Relaxed structures: Cd3Zn2S4Se

A uniaxial stress strained Cd3Zn2S4Se along [11-20]. Positive strain is tensile. Indices refer to the conventional cell of the ordered crystal (R3m). The atoms and the rest of the lattice relaxed, so that the only stress is the imposed one.

Cd3Zn2S4Se (R3m), relaxed in HSE06 (our DFT code):
{"group": "R3m", "cell": {"a": 4.053, "c": 50.298}, "sites": [["Cd", "3a", 0, 0, 0.0017], ["Cd", "3a", 0, 0, 0.4042], ["Cd", "3a", 0, 0, 0.5936], ["S", "3a", 0, 0, 0.1495], ["S", "3a", 0, 0, 0.3538], ["S", "3a", 0, 0, 0.5432], ["S", "3a", 0, 0, 0.756], ["Se", "3a", 0, 0, 0.9493], ["Zn", "3a", 0, 0, 0.1961], ["Zn", "3a", 0, 0, 0.8026]]}

Cd3Zn2S4Se (R3m), relaxed in PBEsol (our DFT code):
{"group": "R3m", "cell": {"a": 4.002, "c": 49.828}, "sites": [["Cd", "3a", 0, 0, 0.0017], ["Cd", "3a", 0, 0, 0.4043], ["Cd", "3a", 0, 0, 0.5931], ["S", "3a", 0, 0, 0.1495], ["S", "3a", 0, 0, 0.354], ["S", "3a", 0, 0, 0.5429], ["S", "3a", 0, 0, 0.7564], ["Se", "3a", 0, 0, 0.9493], ["Zn", "3a", 0, 0, 0.1961], ["Zn", "3a", 0, 0, 0.8028]]}

Cd3Zn2S4Se (R3m), relaxed in r2SCAN (our DFT code):
{"group": "R3m", "cell": {"a": 4.033, "c": 50.256}, "sites": [["Cd", "3a", 0, 0, 0.0016], ["Cd", "3a", 0, 0, 0.4043], ["Cd", "3a", 0, 0, 0.5931], ["S", "3a", 0, 0, 0.1495], ["S", "3a", 0, 0, 0.3541], ["S", "3a", 0, 0, 0.5428], ["S", "3a", 0, 0, 0.7566], ["Se", "3a", 0, 0, 0.9493], ["Zn", "3a", 0, 0, 0.1959], ["Zn", "3a", 0, 0, 0.8028]]}

Cd3Zn2S4Se (R3m), relaxed in AM05 (VASP):
{"group": "R3m", "cell": {"a": 4.021, "c": 49.98}, "sites": [["Cd", "3a", 0, 0, 0.0017], ["Cd", "3a", 0, 0, 0.4043], ["Cd", "3a", 0, 0, 0.5932], ["S", "3a", 0, 0, 0.1495], ["S", "3a", 0, 0, 0.354], ["S", "3a", 0, 0, 0.5429], ["S", "3a", 0, 0, 0.7564], ["Se", "3a", 0, 0, 0.9493], ["Zn", "3a", 0, 0, 0.196], ["Zn", "3a", 0, 0, 0.8027]]}

Cd3Zn2S4Se (R3m), relaxed in BEEF-vdW (VASP):
{"group": "R3m", "cell": {"a": 4.102, "c": 51.031}, "sites": [["Cd", "3a", 0, 0, 0.0018], ["Cd", "3a", 0, 0, 0.4044], ["Cd", "3a", 0, 0, 0.5932], ["S", "3a", 0, 0, 0.1495], ["S", "3a", 0, 0, 0.3541], ["S", "3a", 0, 0, 0.5428], ["S", "3a", 0, 0, 0.7565], ["Se", "3a", 0, 0, 0.9493], ["Zn", "3a", 0, 0, 0.1958], ["Zn", "3a", 0, 0, 0.8027]]}

Cd3Zn2S4Se (R3m), relaxed in r2SCAN+D3(BJ)-ATM (our DFT code):
{"group": "R3m", "cell": {"a": 4.015, "c": 50.102}, "sites": [["Cd", "3a", 0, 0, 0.0015], ["Cd", "3a", 0, 0, 0.4043], ["Cd", "3a", 0, 0, 0.593], ["S", "3a", 0, 0, 0.1495], ["S", "3a", 0, 0, 0.3541], ["S", "3a", 0, 0, 0.5428], ["S", "3a", 0, 0, 0.7566], ["Se", "3a", 0, 0, 0.9493], ["Zn", "3a", 0, 0, 0.1959], ["Zn", "3a", 0, 0, 0.8028]]}

Cd3Zn2S4Se (R3m), relaxed in PBE0+SOC (our DFT code):
{"group": "R3m", "cell": {"a": 4.048, "c": 50.251}, "sites": [["Cd", "3a", 0, 0, 0.0017], ["Cd", "3a", 0, 0, 0.4042], ["Cd", "3a", 0, 0, 0.5935], ["S", "3a", 0, 0, 0.1495], ["S", "3a", 0, 0, 0.3538], ["S", "3a", 0, 0, 0.5432], ["S", "3a", 0, 0, 0.7561], ["Se", "3a", 0, 0, 0.9493], ["Zn", "3a", 0, 0, 0.1961], ["Zn", "3a", 0, 0, 0.8026]]}

Cd3Zn2S4Se (R3m), relaxed in LDA (SIESTA):
{"group": "R3m", "cell": {"a": 3.976, "c": 49.475}, "sites": [["Cd", "3a", 0, 0, 0.0018], ["Cd", "3a", 0, 0, 0.4043], ["Cd", "3a", 0, 0, 0.5931], ["S", "3a", 0, 0, 0.1493], ["S", "3a", 0, 0, 0.354], ["S", "3a", 0, 0, 0.5429], ["S", "3a", 0, 0, 0.7562], ["Se", "3a", 0, 0, 0.9494], ["Zn", "3a", 0, 0, 0.1961], ["Zn", "3a", 0, 0, 0.8028]]}

Cd3Zn2S4Se (R3m), -0.5% uniaxial strain along [11-20], relaxed in HSE06 (our DFT code):
{"group": "Cm", "cell": {"a": 7.034, "b": 4.032, "c": 16.953, "beta": 98.13}, "sites": [["Cd", "2a", 0.0022, 0, 0.0051], ["Cd", "2a", 0.0941, 0.5, 0.7806], ["Cd", "2a", 0.4047, 0, 0.2125], ["S", "2a", 0.0429, 0.5, 0.6297], ["S", "2a", 0.1492, 0, 0.4485], ["S", "2a", 0.2558, 0.5, 0.2682], ["S", "2a", 0.3537, 0, 0.0616], ["Se", "2a", 0.4491, 0.5, 0.848], ["Zn", "2a", 0.1959, 0, 0.5882], ["Zn", "2a", 0.3025, 0.5, 0.4076]]}

Cd3Zn2S4Se (R3m), -0.5% uniaxial strain along [11-20], relaxed in PBEsol (our DFT code):
{"group": "Cm", "cell": {"a": 6.946, "b": 3.982, "c": 16.795, "beta": 98.11}, "sites": [["Cd", "2a", 0.0022, 0, 0.0048], ["Cd", "2a", 0.0936, 0.5, 0.7792], ["Cd", "2a", 0.4048, 0, 0.2127], ["S", "2a", 0.0424, 0.5, 0.6287], ["S", "2a", 0.1491, 0, 0.4485], ["S", "2a", 0.2563, 0.5, 0.2693], ["S", "2a", 0.3538, 0, 0.0622], ["Se", "2a", 0.4491, 0.5, 0.8481], ["Zn", "2a", 0.1959, 0, 0.5881], ["Zn", "2a", 0.3028, 0.5, 0.4083]]}

Cd3Zn2S4Se (R3m), -0.5% uniaxial strain along [11-20], relaxed in r2SCAN (our DFT code):
{"group": "Cm", "cell": {"a": 7.0, "b": 4.013, "c": 16.938, "beta": 98.1}, "sites": [["Cd", "2a", 0.0021, 0, 0.0046], ["Cd", "2a", 0.0936, 0.5, 0.7792], ["Cd", "2a", 0.4049, 0, 0.2129], ["S", "2a", 0.0424, 0.5, 0.6286], ["S", "2a", 0.1492, 0, 0.4487], ["S", "2a", 0.2564, 0.5, 0.2698], ["S", "2a", 0.3539, 0, 0.0623], ["Se", "2a", 0.4491, 0.5, 0.8479], ["Zn", "2a", 0.1957, 0, 0.5876], ["Zn", "2a", 0.3027, 0.5, 0.4083]]}

Cd3Zn2S4Se (R3m), -0.5% uniaxial strain along [11-20], relaxed in BEEF-vdW (VASP):
{"group": "Cm", "cell": {"a": 7.12, "b": 4.082, "c": 17.2, "beta": 98.11}, "sites": [["Cd", "2a", 0.0024, 0, 0.0051], ["Cd", "2a", 0.0939, 0.5, 0.7794], ["Cd", "2a", 0.405, 0, 0.2131], ["S", "2a", 0.0427, 0.5, 0.6285], ["S", "2a", 0.1487, 0, 0.4485], ["S", "2a", 0.2563, 0.5, 0.2696], ["S", "2a", 0.3541, 0, 0.0624], ["Se", "2a", 0.4493, 0.5, 0.8479], ["Zn", "2a", 0.1958, 0, 0.5874], ["Zn", "2a", 0.3018, 0.5, 0.408]]}

Cd3Zn2S4Se (R3m), -0.5% uniaxial strain along [11-20], relaxed in r2SCAN+D3(BJ)-ATM (our DFT code):
{"group": "Cm", "cell": {"a": 6.969, "b": 3.995, "c": 16.886, "beta": 98.1}, "sites": [["Cd", "2a", 0.0021, 0, 0.0045], ["Cd", "2a", 0.0935, 0.5, 0.7789], ["Cd", "2a", 0.4048, 0, 0.2129], ["S", "2a", 0.0424, 0.5, 0.6284], ["S", "2a", 0.1492, 0, 0.4487], ["S", "2a", 0.2564, 0.5, 0.27], ["S", "2a", 0.354, 0, 0.0624], ["Se", "2a", 0.4492, 0.5, 0.848], ["Zn", "2a", 0.1957, 0, 0.5877], ["Zn", "2a", 0.3028, 0.5, 0.4085]]}

Cd3Zn2S4Se (R3m), -0.5% uniaxial strain along [11-20], relaxed in PBE0+SOC (our DFT code):
{"group": "Cm", "cell": {"a": 7.026, "b": 4.027, "c": 16.937, "beta": 98.13}, "sites": [["Cd", "2a", 0.0022, 0, 0.0051], ["Cd", "2a", 0.094, 0.5, 0.7805], ["Cd", "2a", 0.4047, 0, 0.2125], ["S", "2a", 0.0428, 0.5, 0.6297], ["S", "2a", 0.1491, 0, 0.4485], ["S", "2a", 0.2559, 0.5, 0.2683], ["S", "2a", 0.3537, 0, 0.0616], ["Se", "2a", 0.4491, 0.5, 0.848], ["Zn", "2a", 0.1959, 0, 0.5882], ["Zn", "2a", 0.3025, 0.5, 0.4077]]}

Cd3Zn2S4Se (R3m), -1% uniaxial strain along [11-20], relaxed in HSE06 (our DFT code):
{"group": "Cm", "cell": {"a": 7.049, "b": 4.012, "c": 16.978, "beta": 98.31}, "sites": [["Cd", "2a", 0.0027, 0, 0.0049], ["Cd", "2a", 0.0945, 0.5, 0.7804], ["Cd", "2a", 0.4052, 0, 0.2124], ["S", "2a", 0.0425, 0.5, 0.6298], ["S", "2a", 0.1489, 0, 0.4486], ["S", "2a", 0.2557, 0.5, 0.2684], ["S", "2a", 0.3535, 0, 0.0617], ["Se", "2a", 0.4489, 0.5, 0.8481], ["Zn", "2a", 0.1958, 0, 0.5882], ["Zn", "2a", 0.3024, 0.5, 0.4076]]}

Cd3Zn2S4Se (R3m), -1% uniaxial strain along [11-20], relaxed in PBEsol (our DFT code):
{"group": "Cm", "cell": {"a": 6.962, "b": 3.962, "c": 16.82, "beta": 98.29}, "sites": [["Cd", "2a", 0.0027, 0, 0.0047], ["Cd", "2a", 0.0941, 0.5, 0.7791], ["Cd", "2a", 0.4054, 0, 0.2126], ["S", "2a", 0.042, 0.5, 0.6288], ["S", "2a", 0.1488, 0, 0.4486], ["S", "2a", 0.2561, 0.5, 0.2695], ["S", "2a", 0.3537, 0, 0.0623], ["Se", "2a", 0.4489, 0.5, 0.8482], ["Zn", "2a", 0.1957, 0, 0.588], ["Zn", "2a", 0.3027, 0.5, 0.4083]]}

Cd3Zn2S4Se (R3m), -1% uniaxial strain along [11-20], relaxed in r2SCAN (our DFT code):
{"group": "Cm", "cell": {"a": 7.015, "b": 3.992, "c": 16.963, "beta": 98.29}, "sites": [["Cd", "2a", 0.0026, 0, 0.0045], ["Cd", "2a", 0.0941, 0.5, 0.7791], ["Cd", "2a", 0.4054, 0, 0.2128], ["S", "2a", 0.042, 0.5, 0.6286], ["S", "2a", 0.1488, 0, 0.4488], ["S", "2a", 0.2562, 0.5, 0.2699], ["S", "2a", 0.3537, 0, 0.0624], ["Se", "2a", 0.449, 0.5, 0.848], ["Zn", "2a", 0.1955, 0, 0.5876], ["Zn", "2a", 0.3026, 0.5, 0.4082]]}

Cd3Zn2S4Se (R3m), -1% uniaxial strain along [11-20], relaxed in BEEF-vdW (VASP):
{"group": "Cm", "cell": {"a": 7.135, "b": 4.061, "c": 17.225, "beta": 98.3}, "sites": [["Cd", "2a", 0.0027, 0, 0.005], ["Cd", "2a", 0.0944, 0.5, 0.7792], ["Cd", "2a", 0.4054, 0, 0.213], ["S", "2a", 0.0425, 0.5, 0.6286], ["S", "2a", 0.1485, 0, 0.4486], ["S", "2a", 0.2561, 0.5, 0.2697], ["S", "2a", 0.3538, 0, 0.0625], ["Se", "2a", 0.4492, 0.5, 0.848], ["Zn", "2a", 0.1958, 0, 0.5874], ["Zn", "2a", 0.3017, 0.5, 0.408]]}

Cd3Zn2S4Se (R3m), -1% uniaxial strain along [11-20], relaxed in r2SCAN+D3(BJ)-ATM (our DFT code):
{"group": "Cm", "cell": {"a": 6.985, "b": 3.975, "c": 16.912, "beta": 98.29}, "sites": [["Cd", "2a", 0.0026, 0, 0.0044], ["Cd", "2a", 0.094, 0.5, 0.7788], ["Cd", "2a", 0.4053, 0, 0.2128], ["S", "2a", 0.0419, 0.5, 0.6285], ["S", "2a", 0.1488, 0, 0.4488], ["S", "2a", 0.2562, 0.5, 0.2702], ["S", "2a", 0.3538, 0, 0.0625], ["Se", "2a", 0.449, 0.5, 0.8481], ["Zn", "2a", 0.1955, 0, 0.5876], ["Zn", "2a", 0.3027, 0.5, 0.4084]]}

Cd3Zn2S4Se (R3m), -1% uniaxial strain along [11-20], relaxed in PBE0+SOC (our DFT code):
{"group": "Cm", "cell": {"a": 7.041, "b": 4.007, "c": 16.962, "beta": 98.31}, "sites": [["Cd", "2a", 0.0027, 0, 0.0049], ["Cd", "2a", 0.0945, 0.5, 0.7803], ["Cd", "2a", 0.4052, 0, 0.2124], ["S", "2a", 0.0425, 0.5, 0.6297], ["S", "2a", 0.1488, 0, 0.4486], ["S", "2a", 0.2557, 0.5, 0.2684], ["S", "2a", 0.3535, 0, 0.0617], ["Se", "2a", 0.449, 0.5, 0.8481], ["Zn", "2a", 0.1957, 0, 0.5882], ["Zn", "2a", 0.3024, 0.5, 0.4076]]}

Cd3Zn2S4Se (R3m), -1.5% uniaxial strain along [11-20], relaxed in HSE06 (our DFT code):
{"group": "Cm", "cell": {"a": 7.064, "b": 3.992, "c": 17.003, "beta": 98.48}, "sites": [["Cd", "2a", 0.0032, 0, 0.0048], ["Cd", "2a", 0.095, 0.5, 0.7803], ["Cd", "2a", 0.4057, 0, 0.2123], ["S", "2a", 0.0421, 0.5, 0.6298], ["S", "2a", 0.1485, 0, 0.4487], ["S", "2a", 0.2555, 0.5, 0.2685], ["S", "2a", 0.3533, 0, 0.0618], ["Se", "2a", 0.4487, 0.5, 0.8481], ["Zn", "2a", 0.1956, 0, 0.5881], ["Zn", "2a", 0.3023, 0.5, 0.4076]]}

Cd3Zn2S4Se (R3m), -1.5% uniaxial strain along [11-20], relaxed in PBEsol (our DFT code):
{"group": "Cm", "cell": {"a": 6.977, "b": 3.942, "c": 16.845, "beta": 98.47}, "sites": [["Cd", "2a", 0.0032, 0, 0.0046], ["Cd", "2a", 0.0945, 0.5, 0.779], ["Cd", "2a", 0.4059, 0, 0.2125], ["S", "2a", 0.0415, 0.5, 0.6288], ["S", "2a", 0.1484, 0, 0.4487], ["S", "2a", 0.2559, 0.5, 0.2696], ["S", "2a", 0.3535, 0, 0.0624], ["Se", "2a", 0.4487, 0.5, 0.8483], ["Zn", "2a", 0.1955, 0, 0.5879], ["Zn", "2a", 0.3027, 0.5, 0.4083]]}

Cd3Zn2S4Se (R3m), -1.5% uniaxial strain along [11-20], relaxed in r2SCAN (our DFT code):
{"group": "Cm", "cell": {"a": 7.031, "b": 3.972, "c": 16.988, "beta": 98.47}, "sites": [["Cd", "2a", 0.0031, 0, 0.0044], ["Cd", "2a", 0.0946, 0.5, 0.779], ["Cd", "2a", 0.4059, 0, 0.2127], ["S", "2a", 0.0416, 0.5, 0.6287], ["S", "2a", 0.1485, 0, 0.4489], ["S", "2a", 0.256, 0.5, 0.2701], ["S", "2a", 0.3536, 0, 0.0625], ["Se", "2a", 0.4488, 0.5, 0.8481], ["Zn", "2a", 0.1953, 0, 0.5875], ["Zn", "2a", 0.3025, 0.5, 0.4082]]}

Cd3Zn2S4Se (R3m), -1.5% uniaxial strain along [11-20], relaxed in AM05 (VASP):
{"group": "Cm", "cell": {"a": 7.009, "b": 3.961, "c": 16.895, "beta": 98.47}, "sites": [["Cd", "2a", 0.0034, 0, 0.0047], ["Cd", "2a", 0.0946, 0.5, 0.7793], ["Cd", "2a", 0.4059, 0, 0.2126], ["S", "2a", 0.0416, 0.5, 0.6289], ["S", "2a", 0.1486, 0, 0.4487], ["S", "2a", 0.2559, 0.5, 0.2695], ["S", "2a", 0.3536, 0, 0.0622], ["Se", "2a", 0.4486, 0.5, 0.8481], ["Zn", "2a", 0.1953, 0, 0.5879], ["Zn", "2a", 0.3026, 0.5, 0.4081]]}

Cd3Zn2S4Se (R3m), -1.5% uniaxial strain along [11-20], relaxed in BEEF-vdW (VASP):
{"group": "Cm", "cell": {"a": 7.15, "b": 4.041, "c": 17.25, "beta": 98.47}, "sites": [["Cd", "2a", 0.0031, 0, 0.0049], ["Cd", "2a", 0.0948, 0.5, 0.7791], ["Cd", "2a", 0.4059, 0, 0.2129], ["S", "2a", 0.0423, 0.5, 0.6286], ["S", "2a", 0.1482, 0, 0.4487], ["S", "2a", 0.2559, 0.5, 0.2698], ["S", "2a", 0.3535, 0, 0.0626], ["Se", "2a", 0.449, 0.5, 0.848], ["Zn", "2a", 0.1958, 0, 0.5873], ["Zn", "2a", 0.3017, 0.5, 0.408]]}

Cd3Zn2S4Se (R3m), -1.5% uniaxial strain along [11-20], relaxed in r2SCAN+D3(BJ)-ATM (our DFT code):
{"group": "Cm", "cell": {"a": 7.0, "b": 3.955, "c": 16.937, "beta": 98.48}, "sites": [["Cd", "2a", 0.0031, 0, 0.0042], ["Cd", "2a", 0.0945, 0.5, 0.7786], ["Cd", "2a", 0.4059, 0, 0.2127], ["S", "2a", 0.0415, 0.5, 0.6285], ["S", "2a", 0.1485, 0, 0.4489], ["S", "2a", 0.2561, 0.5, 0.2703], ["S", "2a", 0.3536, 0, 0.0626], ["Se", "2a", 0.4489, 0.5, 0.8482], ["Zn", "2a", 0.1954, 0, 0.5875], ["Zn", "2a", 0.3027, 0.5, 0.4084]]}

Cd3Zn2S4Se (R3m), -1.5% uniaxial strain along [11-20], relaxed in PBE0+SOC (our DFT code):
{"group": "Cm", "cell": {"a": 7.056, "b": 3.987, "c": 16.987, "beta": 98.48}, "sites": [["Cd", "2a", 0.0033, 0, 0.0048], ["Cd", "2a", 0.095, 0.5, 0.7802], ["Cd", "2a", 0.4057, 0, 0.2123], ["S", "2a", 0.0421, 0.5, 0.6298], ["S", "2a", 0.1485, 0, 0.4487], ["S", "2a", 0.2555, 0.5, 0.2686], ["S", "2a", 0.3533, 0, 0.0618], ["Se", "2a", 0.4488, 0.5, 0.8482], ["Zn", "2a", 0.1956, 0, 0.5881], ["Zn", "2a", 0.3023, 0.5, 0.4076]]}

Cd3Zn2S4Se (R3m), -1.5% uniaxial strain along [11-20], relaxed in LDA (SIESTA):
{"group": "Cm", "cell": {"a": 6.934, "b": 3.916, "c": 16.727, "beta": 98.46}, "sites": [["Cd", "2a", 0.0035, 0, 0.0051], ["Cd", "2a", 0.0941, 0.5, 0.7788], ["Cd", "2a", 0.4062, 0, 0.2125], ["S", "2a", 0.0412, 0.5, 0.6288], ["S", "2a", 0.1484, 0, 0.4484], ["S", "2a", 0.2559, 0.5, 0.2691], ["S", "2a", 0.3535, 0, 0.0624], ["Se", "2a", 0.4483, 0.5, 0.8485], ["Zn", "2a", 0.1957, 0, 0.5882], ["Zn", "2a", 0.3032, 0.5, 0.4084]]}

Cd3Zn2S4Se (R3m), -1.5% uniaxial strain along [11-20], other dimensions held, relaxed in HSE06 (our DFT code):
{"group": "Cm", "cell": {"a": 7.02, "b": 3.992, "c": 16.928, "beta": 97.95}, "sites": [["Cd", "2a", 0.0037, 0, 0.0047], ["Cd", "2a", 0.094, 0.5, 0.7801], ["Cd", "2a", 0.4067, 0, 0.2123], ["S", "2a", 0.0413, 0.5, 0.6297], ["S", "2a", 0.1487, 0, 0.4487], ["S", "2a", 0.2564, 0.5, 0.2686], ["S", "2a", 0.3536, 0, 0.0618], ["Se", "2a", 0.4475, 0.5, 0.8482], ["Zn", "2a", 0.1951, 0, 0.5882], ["Zn", "2a", 0.3029, 0.5, 0.4077]]}

Cd3Zn2S4Se (R3m), -1.5% uniaxial strain along [11-20], other dimensions held, relaxed in PBEsol (our DFT code):
{"group": "Cm", "cell": {"a": 6.931, "b": 3.942, "c": 16.769, "beta": 97.92}, "sites": [["Cd", "2a", 0.0041, 0, 0.0045], ["Cd", "2a", 0.0931, 0.5, 0.7787], ["Cd", "2a", 0.4072, 0, 0.2125], ["S", "2a", 0.0404, 0.5, 0.6287], ["S", "2a", 0.1487, 0, 0.4487], ["S", "2a", 0.2571, 0.5, 0.2698], ["S", "2a", 0.3542, 0, 0.0624], ["Se", "2a", 0.4471, 0.5, 0.8483], ["Zn", "2a", 0.1948, 0, 0.588], ["Zn", "2a", 0.3033, 0.5, 0.4085]]}

Cd3Zn2S4Se (R3m), -1.5% uniaxial strain along [11-20], other dimensions held, relaxed in r2SCAN (our DFT code):
{"group": "Cm", "cell": {"a": 6.985, "b": 3.972, "c": 16.914, "beta": 97.91}, "sites": [["Cd", "2a", 0.0042, 0, 0.0043], ["Cd", "2a", 0.093, 0.5, 0.7787], ["Cd", "2a", 0.4075, 0, 0.2127], ["S", "2a", 0.0403, 0.5, 0.6285], ["S", "2a", 0.1487, 0, 0.4489], ["S", "2a", 0.2574, 0.5, 0.2702], ["S", "2a", 0.3544, 0, 0.0626], ["Se", "2a", 0.4469, 0.5, 0.8481], ["Zn", "2a", 0.1944, 0, 0.5876], ["Zn", "2a", 0.3031, 0.5, 0.4084]]}

Cd3Zn2S4Se (R3m), -1.5% uniaxial strain along [11-20], other dimensions held, relaxed in BEEF-vdW (VASP):
{"group": "Cm", "cell": {"a": 7.105, "b": 4.041, "c": 17.174, "beta": 97.93}, "sites": [["Cd", "2a", 0.0049, 0, 0.0049], ["Cd", "2a", 0.093, 0.5, 0.7789], ["Cd", "2a", 0.4078, 0, 0.213], ["S", "2a", 0.0402, 0.5, 0.6284], ["S", "2a", 0.1482, 0, 0.4486], ["S", "2a", 0.2576, 0.5, 0.27], ["S", "2a", 0.355, 0, 0.0627], ["Se", "2a", 0.447, 0.5, 0.8481], ["Zn", "2a", 0.194, 0, 0.5873], ["Zn", "2a", 0.3022, 0.5, 0.4081]]}

Cd3Zn2S4Se (R3m), -1.5% uniaxial strain along [11-20], other dimensions held, relaxed in r2SCAN+D3(BJ)-ATM (our DFT code):
{"group": "Cm", "cell": {"a": 6.954, "b": 3.955, "c": 16.861, "beta": 97.9}, "sites": [["Cd", "2a", 0.0045, 0, 0.0041], ["Cd", "2a", 0.0925, 0.5, 0.7784], ["Cd", "2a", 0.4077, 0, 0.2127], ["S", "2a", 0.0401, 0.5, 0.6284], ["S", "2a", 0.1487, 0, 0.4489], ["S", "2a", 0.2576, 0.5, 0.2705], ["S", "2a", 0.3547, 0, 0.0627], ["Se", "2a", 0.4466, 0.5, 0.8482], ["Zn", "2a", 0.1943, 0, 0.5876], ["Zn", "2a", 0.3033, 0.5, 0.4086]]}

Cd3Zn2S4Se (R3m), -1.5% uniaxial strain along [11-20], other dimensions held, relaxed in PBE0+SOC (our DFT code):
{"group": "Cm", "cell": {"a": 7.011, "b": 3.987, "c": 16.913, "beta": 97.94}, "sites": [["Cd", "2a", 0.004, 0, 0.0047], ["Cd", "2a", 0.0938, 0.5, 0.78], ["Cd", "2a", 0.4069, 0, 0.2123], ["S", "2a", 0.0411, 0.5, 0.6296], ["S", "2a", 0.1487, 0, 0.4487], ["S", "2a", 0.2566, 0.5, 0.2687], ["S", "2a", 0.3539, 0, 0.0619], ["Se", "2a", 0.4474, 0.5, 0.8482], ["Zn", "2a", 0.1949, 0, 0.5881], ["Zn", "2a", 0.3029, 0.5, 0.4078]]}
